Relaxed structures: ZrTa2Si6

Biaxial strain was applied to ZrTa2Si6 in the (010) plane. Positive strain is tensile. Indices refer to the conventional cell of the ordered crystal (C222). On the hexagonal axes of the simpler crystal in which Zr and Ta aren't told apart, (010) is of the type {10-10}. The atoms and the rest of the lattice relaxed, so that the only stress is the imposed one.

ZrTa2Si6 (C222), relaxed in r2SCAN (VASP):
{"group": "C222", "cell": {"a": 4.869, "b": 8.363, "c": 6.661}, "sites": [["Si", "4g", 0, 0.1553, 0], ["Si", "8l", 0.2388, 0.0813, 0.3378], ["Ta", "4k", 0.25, 0.25, 0.667], ["Zr", "2b", 0, 0.5, 0]]}

ZrTa2Si6 (C222), -0.8% biaxial strain in the (010) plane, relaxed in r2SCAN (VASP):
{"group": "C222", "cell": {"a": 4.83, "b": 8.385, "c": 6.608}, "sites": [["Si", "4g", 0, 0.1555, 0], ["Si", "8l", 0.2387, 0.081, 0.3377], ["Ta", "4k", 0.25, 0.25, 0.6666], ["Zr", "2b", 0, 0.5, 0]]}

ZrTa2Si6 (C222), -0.8% biaxial strain in the (010) plane, relaxed in PBE (GPAW):
{"group": "C222", "cell": {"a": 4.846, "b": 8.426, "c": 6.65}, "sites": [["Si", "4g", 0, 0.1567, 0], ["Si", "8l", 0.2403, 0.0811, 0.3373], ["Ta", "4k", 0.25, 0.25, 0.6666], ["Zr", "2b", 0, 0.5, 0]]}

ZrTa2Si6 (C222), -1.6% biaxial strain in the (010) plane, relaxed in r2SCAN (VASP):
{"group": "C222", "cell": {"a": 4.791, "b": 8.41, "c": 6.554}, "sites": [["Si", "4g", 0, 0.1558, 0], ["Si", "8l", 0.2387, 0.0808, 0.3377], ["Ta", "4k", 0.25, 0.25, 0.6662], ["Zr", "2b", 0, 0.5, 0]]}

ZrTa2Si6 (C222), -1.6% biaxial strain in the (010) plane, relaxed in PBE (GPAW):
{"group": "C222", "cell": {"a": 4.807, "b": 8.454, "c": 6.596}, "sites": [["Si", "4g", 0, 0.1569, 0], ["Si", "8l", 0.2402, 0.0809, 0.3373], ["Ta", "4k", 0.25, 0.25, 0.6661], ["Zr", "2b", 0, 0.5, 0]]}

ZrTa2Si6 (C222), -2.4% biaxial strain in the (010) plane, relaxed in r2SCAN (VASP):
{"group": "C222", "cell": {"a": 4.752, "b": 8.438, "c": 6.501}, "sites": [["Si", "4g", 0, 0.1561, 0], ["Si", "8l", 0.2386, 0.0806, 0.3378], ["Ta", "4k", 0.25, 0.25, 0.6658], ["Zr", "2b", 0, 0.5, 0]]}

ZrTa2Si6 (C222), -2.4% biaxial strain in the (010) plane, relaxed in PBE (GPAW):
{"group": "C222", "cell": {"a": 4.768, "b": 8.484, "c": 6.542}, "sites": [["Si", "4g", 0, 0.1572, 0], ["Si", "8l", 0.2401, 0.0806, 0.3373], ["Ta", "4k", 0.25, 0.25, 0.6657], ["Zr", "2b", 0, 0.5, 0]]}

ZrTa2Si6 (C222), -2.4% biaxial strain in the (010) plane, other dimensions held, relaxed in r2SCAN (VASP):
{"group": "C222", "cell": {"a": 4.752, "b": 8.363, "c": 6.501}, "sites": [["Si", "4g", 0, 0.1561, 0], ["Si", "8l", 0.2386, 0.0807, 0.3375], ["Ta", "4k", 0.25, 0.25, 0.6661], ["Zr", "2b", 0, 0.5, 0]]}

ZrTa2Si6 (C222), -2.4% biaxial strain in the (010) plane, other dimensions held, relaxed in PBE (GPAW):
{"group": "C222", "cell": {"a": 4.768, "b": 8.401, "c": 6.542}, "sites": [["Si", "4g", 0, 0.1572, 0], ["Si", "8l", 0.2401, 0.0807, 0.3371], ["Ta", "4k", 0.25, 0.25, 0.6661], ["Zr", "2b", 0, 0.5, 0]]}
